Relaxed structures: Ag6InSn

In Ag6InSn, one In atom in 4 was replaced by Ge, Hg or Pb. All runs used one cell of 32 atoms, in which the atoms and the lattice relaxed.

Ag6InSn (P4/mmm), relaxed in MS2 (VASP):
{"group": "P4/mmm", "cell": {"a": 4.171, "c": 8.27}, "sites": [["Ag", "1c", 0.5, 0.5, 0], ["Ag", "1d", 0.5, 0.5, 0.5], ["Ag", "4i", 0, 0.5, 0.2489], ["In", "1a", 0, 0, 0], ["Sn", "1b", 0, 0, 0.5]]}

Ge substituting for In in Ag6InSn (P4/mmm), 1 in 4, relaxed in PBEsol (VASP):
{"group": "I4/mmm", "cell": {"a": 8.33, "c": 16.442}, "sites": [["Ag", "8f", 0.25, 0.25, 0.25], ["Ag", "8h", 0.249, 0.249, 0], ["Ag", "16n", 0, 0.2478, 0.1228], ["Ag", "16n", 0, 0.2506, 0.3759], ["Ge", "2a", 0, 0, 0], ["In", "2b", 0, 0, 0.5], ["In", "4c", 0, 0.5, 0], ["Sn", "4d", 0, 0.5, 0.25], ["Sn", "4e", 0, 0, 0.25]]}

Hg substituting for In in Ag6InSn (P4/mmm), 1 in 4, relaxed in PBEsol (VASP):
{"group": "I4/mmm", "cell": {"a": 8.327, "c": 16.536}, "sites": [["Ag", "8f", 0.25, 0.25, 0.25], ["Ag", "8h", 0.2494, 0.2494, 0.5], ["Ag", "16n", 0, 0.2495, 0.3756], ["Ag", "16n", 0, 0.2508, 0.1239], ["Hg", "2a", 0, 0, 0], ["In", "2b", 0, 0, 0.5], ["In", "4c", 0, 0.5, 0], ["Sn", "4d", 0, 0.5, 0.25], ["Sn", "4e", 0, 0, 0.2486]]}

Pb substituting for In in Ag6InSn (P4/mmm), 1 in 4, relaxed in PBEsol (VASP):
{"group": "I4/mmm", "cell": {"a": 8.368, "c": 16.562}, "sites": [["Ag", "8f", 0.25, 0.25, 0.25], ["Ag", "8h", 0.2459, 0.2459, 0.5], ["Ag", "16n", 0, 0.2489, 0.3753], ["Ag", "16n", 0, 0.2551, 0.1257], ["In", "2b", 0, 0, 0.5], ["In", "4c", 0, 0.5, 0], ["Pb", "2a", 0, 0, 0], ["Sn", "4d", 0, 0.5, 0.25], ["Sn", "4e", 0, 0, 0.2487]]}

Pb substituting for In in Ag6InSn (P4/mmm), 1 in 4, relaxed in MS2 (VASP):
{"group": "I4/mmm", "cell": {"a": 8.369, "c": 16.598}, "sites": [["Ag", "8f", 0.25, 0.25, 0.25], ["Ag", "8h", 0.2462, 0.2462, 0.5], ["Ag", "16n", 0, 0.2491, 0.375], ["Ag", "16n", 0, 0.2545, 0.1261], ["In", "2b", 0, 0, 0.5], ["In", "4c", 0, 0.5, 0], ["Pb", "2a", 0, 0, 0], ["Sn", "4d", 0, 0.5, 0.25], ["Sn", "4e", 0, 0, 0.249]]}
